CsRb5O6 (Imm2)

CsRb5O6 was derived from CsO (Immm) by replacing 83.3% of the Cs by Rb in an ordered pattern.

How was it computed?
PBEsol: plane-wave DFT (VASP), gave the structure
HSE06@PBE: hybrid DFT (GPAW), at the PBEsol geometry
PBE+D3(BJ): plane-wave DFT (our DFT code), relaxed for itself

Computing times, on virtual CPUs of a shared Intel Xeon (Granite Rapids) server
Method | k-points | One run
PBEsol (VASP) | 4×4×4 | not given
PBE+D3(BJ) (our DFT code) | 4×4×4 | 32 s on 1 CPU
HSE06@PBE (GPAW) | 3×3×3 | not given
One run is the wall time to compute the 12-atom cell from scratch, at fixed geometry with those k-points, plus any analysis of its bands, orbitals and charges, which differs between methods.

The HSE06@PBE k-mesh misses a band edge, which was reached by a step of 0.12 eV along the PBEsol bands. In PBEsol, the conduction edge lies off the points of symmetry and was only roughly located, which at times puts the electron mass 10% or more off.

Where are the atoms?
data_CsRb5O6
_symmetry_space_group_name_H-M 'Imm2'
_symmetry_Int_Tables_number 44
_cell_length_a 6.011
_cell_length_b 12.565
_cell_length_c 7.097
_cell_angle_alpha 90
_cell_angle_beta 90
_cell_angle_gamma 90
loop_
_atom_site_label
_atom_site_fract_x
_atom_site_fract_y
_atom_site_fract_z
O1 0.375 0.1703 0.0062
O2 0.1247 0 0.4936
Rb1 0 0.1652 0.7427
Rb2 0.5 0 0.2381
Rb3 0 0.1674 0.258
Cs1 0 0.5 0.2485

Cs has 6 O at 2.89 to 2.91 Å; Rb has 6 O at 2.77 to 2.93 Å.

What does the calculation predict?
Property | Method and value
Band gap (eV) | PBEsol gives 1.79, HSE06@PBE gives 3.51, PBE+D3(BJ) gives 1.82
Formation energy (eV/atom) | PBEsol gives −1.094, PBE+D3(BJ) gives −1.094
Volume per atom (Å³) | PBEsol gives 22.34, PBE+D3(BJ) gives 22.99
Mean static permittivity | PBEsol gives 6.4
Bulk modulus (GPa) | PBEsol gives 28, PBE+D3(BJ) gives 27
Harmonic-mean electron mass (m_e) | PBEsol gives 0.645, PBE+D3(BJ) gives 0.661

In PBEsol the gap is indirect; the valence edge is mainly O p.

What is known of its stability?
At 0 K, PBEsol finds no imaginary vibration at the zone centre. Its PBEsol energy of mixing from CsO and RbO in the Immm structure is +4 meV/atom.